Relaxed structures: TiNbCo4Al2

In TiNbCo4Al2, every Co atom was replaced by Cu, Ru or Rh. Each began in the structure of TiNbCo4Al2, and the atoms and the lattice relaxed within its symmetry.

TiNbCo4Al2 (Pmm2), relaxed in r2SCAN (our DFT code):
{"group": "Pmm2", "cell": {"a": 3.661, "b": 3.86, "c": 7.187}, "sites": [["Al", "1b", 0, 0.5, 0.2705], ["Al", "1d", 0.5, 0.5, 0.9807], ["Co", "1b", 0, 0.5, 0.7507], ["Co", "1c", 0.5, 0, 0.2377], ["Co", "1c", 0.5, 0, 0.7368], ["Co", "1d", 0.5, 0.5, 0.5114], ["Nb", "1a", 0, 0, 0.9907], ["Ti", "1a", 0, 0, 0.5215]]}

TiNbCo4Al2 (Pmm2), relaxed in GAM (VASP):
{"group": "Pmm2", "cell": {"a": 3.687, "b": 3.882, "c": 7.226}, "sites": [["Al", "1b", 0, 0.5, 0.2663], ["Al", "1d", 0.5, 0.5, 0.9846], ["Co", "1b", 0, 0.5, 0.7486], ["Co", "1c", 0.5, 0, 0.2419], ["Co", "1c", 0.5, 0, 0.7406], ["Co", "1d", 0.5, 0.5, 0.51], ["Nb", "1a", 0, 0, 0.9896], ["Ti", "1a", 0, 0, 0.5185]]}

TiNbCu4Al2 (Pmm2), relaxed in r2SCAN (our DFT code):
{"group": "Pmm2", "cell": {"a": 3.75, "b": 3.811, "c": 7.778}, "sites": [["Al", "1b", 0, 0.5, 0.259], ["Al", "1d", 0.5, 0.5, 0.9741], ["Cu", "1b", 0, 0.5, 0.7395], ["Cu", "1c", 0.5, 0, 0.2662], ["Cu", "1c", 0.5, 0, 0.7417], ["Cu", "1d", 0.5, 0.5, 0.5038], ["Nb", "1a", 0, 0, 0.0072], ["Ti", "1a", 0, 0, 0.5083]]}

TiNbCu4Al2 (Pmm2), relaxed in GAM (VASP):
{"group": "Pmm2", "cell": {"a": 3.793, "b": 3.834, "c": 7.95}, "sites": [["Al", "1c", 0.5, 0, 0.7436], ["Al", "1d", 0.5, 0.5, 0.0123], ["Cu", "1b", 0, 0.5, 0.2561], ["Cu", "1b", 0, 0.5, 0.7417], ["Cu", "1c", 0.5, 0, 0.2551], ["Cu", "1d", 0.5, 0.5, 0.5008], ["Nb", "1a", 0, 0, 0.9935], ["Ti", "1a", 0, 0, 0.497]]}

TiNbRu4Al2 (Pmm2), relaxed in r2SCAN (our DFT code) (doubtful: two programs disagree under PBEsol):
{"group": "Pmm2", "cell": {"a": 3.956, "b": 4.141, "c": 7.111}, "sites": [["Al", "1b", 0, 0.5, 0.2683], ["Al", "1d", 0.5, 0.5, 0.9876], ["Nb", "1a", 0, 0, 0.9938], ["Ru", "1b", 0, 0.5, 0.7556], ["Ru", "1c", 0.5, 0, 0.2273], ["Ru", "1c", 0.5, 0, 0.7469], ["Ru", "1d", 0.5, 0.5, 0.4979], ["Ti", "1a", 0, 0, 0.5225]]}

TiNbRu4Al2 (Pmm2), relaxed in GAM (VASP):
{"group": "Pmm2", "cell": {"a": 4.034, "b": 4.162, "c": 6.996}, "sites": [["Al", "1b", 0, 0.5, 0.2633], ["Al", "1d", 0.5, 0.5, 0.991], ["Nb", "1a", 0, 0, 0.9949], ["Ru", "1b", 0, 0.5, 0.7538], ["Ru", "1c", 0.5, 0, 0.2333], ["Ru", "1c", 0.5, 0, 0.7504], ["Ru", "1d", 0.5, 0.5, 0.4958], ["Ti", "1a", 0, 0, 0.5175]]}

TiNbRh4Al2 (Pmm2), relaxed in r2SCAN (our DFT code):
{"group": "Pmm2", "cell": {"a": 3.868, "b": 4.025, "c": 7.545}, "sites": [["Al", "1b", 0, 0.5, 0.2689], ["Al", "1d", 0.5, 0.5, 0.9904], ["Nb", "1a", 0, 0, 0.9952], ["Rh", "1b", 0, 0.5, 0.7643], ["Rh", "1c", 0.5, 0, 0.2249], ["Rh", "1c", 0.5, 0, 0.7381], ["Rh", "1d", 0.5, 0.5, 0.4984], ["Ti", "1a", 0, 0, 0.5199]]}

TiNbRh4Al2 (Pmm2), relaxed in GAM (VASP):
{"group": "Pmm2", "cell": {"a": 3.907, "b": 4.005, "c": 7.635}, "sites": [["Al", "1b", 0, 0.5, 0.2616], ["Al", "1d", 0.5, 0.5, 0.9933], ["Nb", "1a", 0, 0, 0.9958], ["Rh", "1b", 0, 0.5, 0.7558], ["Rh", "1c", 0.5, 0, 0.2333], ["Rh", "1c", 0.5, 0, 0.7467], ["Rh", "1d", 0.5, 0.5, 0.4986], ["Ti", "1a", 0, 0, 0.5149]]}

TiNbRh4Al2 (Pmm2), held on the lattice of TiNbCo4Al2, relaxed in r2SCAN (our DFT code):
{"group": "Pmm2", "cell": {"a": 3.661, "b": 3.86, "c": 7.186}, "sites": [["Al", "1b", 0, 0.5, 0.2632], ["Al", "1d", 0.5, 0.5, 0.9954], ["Nb", "1a", 0, 0, 0.9972], ["Rh", "1b", 0, 0.5, 0.758], ["Rh", "1c", 0.5, 0, 0.236], ["Rh", "1c", 0.5, 0, 0.7413], ["Rh", "1d", 0.5, 0.5, 0.4973], ["Ti", "1a", 0, 0, 0.5115]]}

TiNbRh4Al2 (Pmm2), held on the lattice of TiNbCo4Al2, relaxed in GAM (VASP):
{"group": "Pmm2", "cell": {"a": 3.687, "b": 3.882, "c": 7.225}, "sites": [["Al", "1b", 0, 0.5, 0.26], ["Al", "1d", 0.5, 0.5, 0.9971], ["Nb", "1a", 0, 0, 0.9976], ["Rh", "1b", 0, 0.5, 0.7553], ["Rh", "1c", 0.5, 0, 0.2388], ["Rh", "1c", 0.5, 0, 0.7444], ["Rh", "1d", 0.5, 0.5, 0.4972], ["Ti", "1a", 0, 0, 0.5095]]}
